Relaxed structures: Sn2HgBi2

Films of Sn2HgBi2 with (001) faces were cut to different thicknesses. Each has the bulk's composition, and bare surfaces. Indices refer to the conventional cell of the ordered crystal (P-1). The in-plane lattice was held at the bulk's, and all atoms relaxed.

Sn2HgBi2 (P-1), relaxed in r2SCAN (our DFT code):
{"group": "P-1", "cell": {"a": 4.784, "b": 5.278, "c": 6.694, "alpha": 112.99, "beta": 107.18, "gamma": 90.22}, "sites": [["Bi", "2i", 0.374, 0.8026, 0.6059], ["Hg", "1a", 0, 0, 0], ["Sn", "2i", 0.1803, 0.409, 0.8213]]}

Sn2HgBi2 (P-1), relaxed in LDA (CP2K):
{"group": "P-1", "cell": {"a": 4.607, "b": 5.247, "c": 6.57, "alpha": 66.56, "beta": 72.95, "gamma": 89.94}, "sites": [["Bi", "2i", 0.3835, 0.8079, 0.3845], ["Hg", "1a", 0, 0, 0], ["Sn", "2i", 0.1834, 0.4111, 0.1777]]}

The (001) surface of Sn2HgBi2 (P-1), 5.7 Å film, relaxed in PBEsol (our DFT code):
5
Lattice="5.3159 0.0003 0 -0.0093 4.6217 0 0 0 17.4315" pbc="T T F"
Bi 2.633 0.686 6.66
Sn 5.283 4.089 7.689
Hg 2.626 2.784 8.716
Sn 5.286 1.479 9.742
Bi 2.629 0.26 10.772

The (001) surface of Sn2HgBi2 (P-1), 5.7 Å film, relaxed in LDA (CP2K):
5
Lattice="5.2469 0.0027 0 -0.0071 4.6075 0 0 0 17.4315" pbc="T T F"
Bi 2.598 0.722 6.646
Sn 5.215 4.115 7.691
Hg 2.594 2.777 8.716
Sn 5.219 1.441 9.741
Bi 2.596 0.224 10.785

The (001) surface of Sn2HgBi2 (P-1), 11.5 Å film, relaxed in r2SCAN (our DFT code):
10
Lattice="5.278 0.0158 0 0.0042 4.7844 0 0 0 23.1805" pbc="T T F"
Bi 2.606 4.453 6.395
Hg 2.597 2.046 8.074
Sn 5.243 4.221 8.07
Sn 5.238 1.861 9.921
Bi 2.601 0.336 10.773
Bi 5.243 3.549 12.408
Sn 2.605 2.024 13.259
Hg 5.246 1.838 15.107
Sn 2.605 4.448 15.11
Bi 5.241 4.217 16.786

The (001) surface of Sn2HgBi2 (P-1), 11.5 Å film, relaxed in LDA (CP2K):
10
Lattice="5.2469 0.0027 0 -0.0071 4.6075 0 0 0 23.1805" pbc="T T F"
Bi 2.577 4.484 6.525
Sn 5.201 4.178 8.097
Hg 2.583 2.159 8.33
Sn 5.207 1.87 9.967
Bi 2.586 0.177 10.743
Bi 5.202 3.545 12.438
Sn 2.581 1.853 13.214
Hg 5.205 1.563 14.851
Sn 2.58 4.152 15.083
Bi 5.204 3.846 16.655

The (001) surface of Sn2HgBi2 (P-1), 17.2 Å film, relaxed in PBEsol (our DFT code):
15
Lattice="5.3159 0.0003 0 -0.0093 4.6217 0 0 0 28.9295" pbc="T T F"
Bi 2.598 3.777 6.369
Sn 5.257 3.914 7.976
Hg 2.607 1.524 8.153
Sn 5.265 1.619 9.905
Bi 2.609 0.116 10.869
Bi 5.259 3.449 12.415
Sn 2.602 2.012 13.3
Hg 5.262 0.946 14.465
Sn 2.597 4.502 15.629
Bi 5.256 3.065 16.515
Bi 2.6 1.777 18.061
Sn 5.259 0.274 19.024
Hg 2.601 0.368 20.777
Sn 5.258 2.6 20.953
Bi 2.601 2.738 22.561

The (001) surface of Sn2HgBi2 (P-1), 17.2 Å film, relaxed in r2SCAN (our DFT code):
15
Lattice="5.278 0.0158 0 0.0042 4.7844 0 0 0 28.9295" pbc="T T F"
Bi 2.594 4.368 6.244
Hg 2.586 1.963 7.939
Sn 5.232 4.232 7.9
Sn 5.223 1.85 9.741
Bi 2.587 0.396 10.884
Bi 5.229 3.603 12.285
Sn 2.592 2.158 13.363
Hg 5.227 0.995 14.465
Sn 2.589 4.601 15.566
Bi 5.23 3.172 16.645
Bi 2.59 1.579 18.045
Sn 5.231 0.14 19.188
Hg 2.591 0.012 20.991
Sn 5.227 2.542 21.029
Bi 2.587 2.391 22.686

The (001) surface of Sn2HgBi2 (P-1), 17.2 Å film, relaxed in LDA (CP2K):
15
Lattice="5.2469 0.0027 0 -0.0071 4.6075 0 0 0 28.9295" pbc="T T F"
Bi 2.566 3.898 6.416
Sn 5.19 4.003 8.02
Hg 2.571 1.641 8.181
Sn 5.195 1.718 9.886
Bi 2.573 0.236 10.902
Bi 5.191 3.455 12.416
Sn 2.569 2.042 13.335
Hg 5.194 0.946 14.465
Sn 2.566 4.455 15.594
Bi 5.191 3.045 16.514
Bi 2.569 1.653 18.027
Sn 5.194 0.174 19.044
Hg 2.57 0.248 20.748
Sn 5.192 2.496 20.909
Bi 2.569 2.599 22.514

The (001) surface of Sn2HgBi2 (P-1), 23.0 Å film, relaxed in PBEsol (our DFT code):
20
Lattice="5.3159 0.0003 0 -0.0093 4.6217 0 0 0 34.6785" pbc="T T F"
Bi 2.583 4.042 6.492
Sn 5.242 4.011 8.088
Hg 2.59 1.771 8.307
Sn 5.249 1.708 10.011
Bi 2.594 0.039 10.859
Bi 5.244 3.472 12.522
Sn 2.588 1.904 13.28
Hg 5.25 1.042 14.679
Sn 2.587 4.212 15.369
Bi 5.245 3.181 16.792
Bi 2.59 1.496 17.886
Sn 5.248 0.465 19.31
Hg 2.585 3.635 20
Sn 5.247 2.773 21.399
Bi 2.591 1.205 22.156
Bi 5.25 0.016 23.819
Sn 2.586 2.969 24.667
Hg 5.244 2.905 26.372
Sn 2.593 0.666 26.591
Bi 5.252 0.635 28.186

The (001) surface of Sn2HgBi2 (P-1), 23.0 Å film, relaxed in r2SCAN (our DFT code):
20
Lattice="5.278 0.0158 0 0.0042 4.7844 0 0 0 34.6785" pbc="T T F"
Bi 2.579 4.473 6.267
Hg 2.571 2.064 7.945
Sn 5.216 4.317 7.935
Sn 5.209 1.935 9.755
Bi 2.572 0.503 10.843
Bi 5.216 3.646 12.276
Sn 2.578 2.24 13.323
Hg 5.214 1.061 14.488
Sn 2.576 4.608 15.425
Bi 5.217 3.213 16.743
Bi 2.576 1.652 17.936
Sn 5.216 0.256 19.253
Hg 2.579 3.803 20.19
Sn 5.214 2.624 21.355
Bi 2.577 1.218 22.402
Bi 5.221 4.361 23.836
Sn 2.584 2.929 24.923
Sn 2.577 0.547 26.744
Hg 5.222 2.801 26.734
Bi 5.214 0.392 28.411

The (001) surface of Sn2HgBi2 (P-1), 23.0 Å film, relaxed in LDA (CP2K):
20
Lattice="5.2469 0.0027 0 -0.0071 4.6075 0 0 0 34.6785" pbc="T T F"
Bi 2.554 4.299 6.555
Sn 5.178 4.162 8.138
Hg 2.559 2.002 8.345
Sn 5.182 1.855 9.972
Bi 2.561 0.305 10.955
Bi 5.178 3.524 12.486
Sn 2.556 2.048 13.391
Hg 5.182 1.045 14.616
Sn 2.554 4.317 15.441
Bi 5.178 3.136 16.731
Bi 2.557 1.529 17.947
Sn 5.181 0.348 19.237
Hg 2.553 3.621 20.062
Sn 5.179 2.618 21.287
Bi 2.557 1.141 22.192
Bi 5.174 4.361 23.724
Sn 2.553 2.81 24.707
Hg 5.176 2.664 26.333
Sn 2.558 0.504 26.541
Bi 5.182 0.367 28.123
